Computed properties of Co2CuIn4 (C2/m)

Co2CuIn4 was built from Ni2CuAl4 (C2/m; itself made from Al by substitution) by replacing Ni by Co, then replacing Al by In.

Method
Structure relaxed by r2SCAN in our DFT code. Also run on that structure: the hybrid HSE06 (our DFT code). Relaxed separately: PBEsol (our DFT code).

Computing times, on virtual CPUs of a shared AMD EPYC server
Method | k-points | One run
r2SCAN (our DFT code) | 15×15×6 | 2.2 min on 6 CPUs
r2SCAN (VASP) | 15×15×6 | not given
PBEsol (our DFT code) | 15×15×6 | 97 s on 4 CPUs
HSE06 (our DFT code) | 12×12×5 | 3.1 min on 16 CPUs
HSE12s (our DFT code) | 12×12×5 | 4.6 min on 16 CPUs
PBEsol+DMFT (w2dynamics) | 12×12×4 | not given
One run is the wall time to compute the 7-atom cell from scratch, at fixed geometry with those k-points, plus any analysis of its bands, orbitals and charges, which differs between methods. DMFT's k-points and times are for primitive cells, which can have fewer atoms, and one run covers its bands and all the iterations of its loop.

A machine-learned potential finds that this structure, once disturbed, distorts and gains at least 20 meV per atom. r2SCAN tends to overstate a metal's moments. HSE06 tends to make a metal's bands too wide and its moments too large, so a GGA is often nearer to measurement. The density of states is a broadened average over interpolated bands, and can be 20% or more from the value at the Fermi level itself. The spins were started parallel, and another order may lie lower.

Structure
The crystal is monoclinic (C2/m). Its primitive cell in POSCAR format:
Co2CuIn4
1.0
5.4787 -1.5496 0.2366
5.4787 1.5496 0.2366
-0.489 0 7.4799
In Co Cu
4 2 1
Direct
0.8912 0.8912 0.8741
0.1088 0.1088 0.1259
0.3735 0.3735 0.2601
0.6265 0.6265 0.7399
0.6886 0.6886 0.4004
0.3114 0.3114 0.5996
0 0 0.5

Properties
Formation energy (eV/atom): r2SCAN gives 0.200, PBEsol gives 0.185
Spin moment per atom (μB): r2SCAN gives 0.44, HSE06 gives 0.48, PBEsol gives 0.28
Volume per atom (Å³): r2SCAN gives 18.19, PBEsol gives 17.40
Density of states at E_F (states/eV per atom): r2SCAN gives 0.46, HSE06 gives 0.33, PBEsol gives 0.77
Highest phonon at Γ (cm⁻¹): PBEsol gives 239

It has no band gap in r2SCAN. It has none in HSE06 or HSE12s either. Dynamical mean-field theory (PBEsol+DMFT in w2dynamics; U = 7.3 eV and J = 0.88 eV on Co d) describes the paramagnet at 600 K. Such results depend on U and J. The paramagnet is a Fermi liquid. It has a mass enhancement of 2.4 and unscreened d moments of up to 0.8 μB.

Stability
At 0 K, PBEsol finds no imaginary vibration at the zone centre, though the machine-learned potential PET-OMat-S finds a vibration that is very soft or unstable. In r2SCAN it is unstable against its elements.